Crystal record: ZrMoSe3Te (P3m1)

This crystal was derived from HfMoSe3Te (P3m1; itself made from Mo2Se3Te by substitution) by replacing Hf by Zr.

r2SCAN+rVV10: meta-GGA DFT (VASP), gave the structure
rev-vdW-DF2: plane-wave DFT (VASP), relaxed for itself
LDA: plane-wave DFT (GPAW), at the r2SCAN+rVV10 geometry

Computing times, on virtual CPUs of a shared Intel Xeon server
Method | k-points | One run
r2SCAN+rVV10 (VASP) | 13×13×3 | not given
rev-vdW-DF2 (VASP) | 13×13×3 | not given
LDA (GPAW) | 13×13×3 | 2.6 min on 2 CPUs
One run is the wall time to compute the 6-atom cell from scratch, at fixed geometry with those k-points, plus any analysis of its bands, orbitals and charges, which differs between methods.

The density of states is a broadened average over interpolated bands, and can be 20% or more from the value at the Fermi level itself.

Formation energy (eV/atom): r2SCAN+rVV10 gives −0.838, rev-vdW-DF2 gives −0.746
Volume per atom (Å³): r2SCAN+rVV10 gives 24.13, rev-vdW-DF2 gives 23.55
Density of states at E_F (states/eV per atom): r2SCAN+rVV10 gives 0.34, rev-vdW-DF2 gives 0.50, LDA gives 0.42

It has no band gap in r2SCAN+rVV10, and the states at the Fermi level are mainly Zr d and Te p.

Trigonal, P3m1 (No. 156), with a = 3.522 Å, c = 13.478 Å
Se 1a (0, 0, 0.1377), 1a (0, 0, 0.3742), 1b (1/3, 2/3, 0.6103)
Mo 1b (1/3, 2/3, 0.2560)
Te 1b (1/3, 2/3, 0.8880)
Zr 1a (0, 0, 0.7338)